Orthorhombic Ca4Co5AsP4 from first principles

The starting structure is that of Ca4Pd5P5 (Cmcm), with Pd replaced by Co, and the P on one of its sites replaced by As.

Method
VASP relaxed the atoms and the lattice in PBE, with PBE PAW potentials (P, Ca_pv, Co, As), a 520 eV cutoff, Gaussian smearing of 0.1 eV and 7×3×7 k-points along the computed cell's own vectors. The spins are collinear and spin–orbit coupling is left out, so no moment has an orbital part. An atom's moment is the part within a sphere round it, so the atoms' moments needn't add up to the cell's.

Computing times, on virtual CPUs of a shared Intel Xeon server
Method | k-points | Work | Runs | Total CPU time
PBE (VASP) | 7×3×7 | 1 cell of 28 atoms, relaxed | 5 | 20 h
A total includes any relaxation, mostly from another method's geometry, and further runs for band edges, spin states, other properties or references, whose cells and meshes can differ.

The PBE formation energy is against the pure elements, each relaxed by the same method, and has no fitted corrections. In a test on known compounds, such values lay typically 0.05 eV per atom from measured enthalpies, and over 0.18 in one case of ten. It doesn't show whether the crystal is stable against other compounds.

Results
Net spin moment of the 28-atom cell: PBE gives 0.00 μB
Formation energy: PBE gives −0.703 eV/atom
Volume: PBE gives 16.59 Å³ per atom

In PBE the state given has no atom with a moment of 0.1 μB or more, and no gap or one of under 0.1 eV. Its spins started with sizes of 2.5 μB on Co. The crystal was first relaxed from a start with parallel spins, and two other patterns of signs were then tried at that geometry. Both ended with much the same moments as the first. An order that wasn't tried may lie lower. The relaxation kept the symmetry of the atoms and their starting spins. Any distortions of under 0.02 Å were then averaged out.

Structure
The crystal is orthorhombic (Cmcm). Its 28-atom cell in POSCAR format:
Ca4Co5AsP4
1.0
3.835 0 0
0 0 8.0976
1.9175 -14.9604 0
P Ca Co As
8 8 10 2
Direct
0.734 0.75 0.532
0.9547 0.25 0.0906
0.0453 0.75 0.9094
0.3462 0.25 0.3075
0.6538 0.75 0.6925
0.6572 0.25 0.6855
0.266 0.25 0.468
0.3428 0.75 0.3145
0.1941 0.5036 0.6118
0.8059 0.4964 0.3882
0.8059 0.0036 0.3882
0.1941 0.9964 0.6118
0.4198 0.0044 0.1605
0.5802 0.5044 0.8395
0.5802 0.9956 0.8395
0.4198 0.4956 0.1605
0.2688 0.75 0.4624
0.7312 0.25 0.5376
0 0.5 0
0.1197 0.75 0.7606
0.8803 0.25 0.2394
0.876 0.75 0.2481
0.124 0.25 0.7519
0.5018 0.75 0.9964
0.4982 0.25 0.0036
0 0 0
0.9533 0.75 0.0934
0.0467 0.25 0.9066

Spin moments in μB, in the same order of atoms:
PBE: 0.00 0.00 0.00 0.00 0.00 0.00 0.00 0.00 0.00 0.00 0.00 0.00 0.00 0.00 0.00 0.00 0.00 0.00 0.00 0.00 0.00 0.00 0.00 0.00 0.00 0.00 0.00 0.00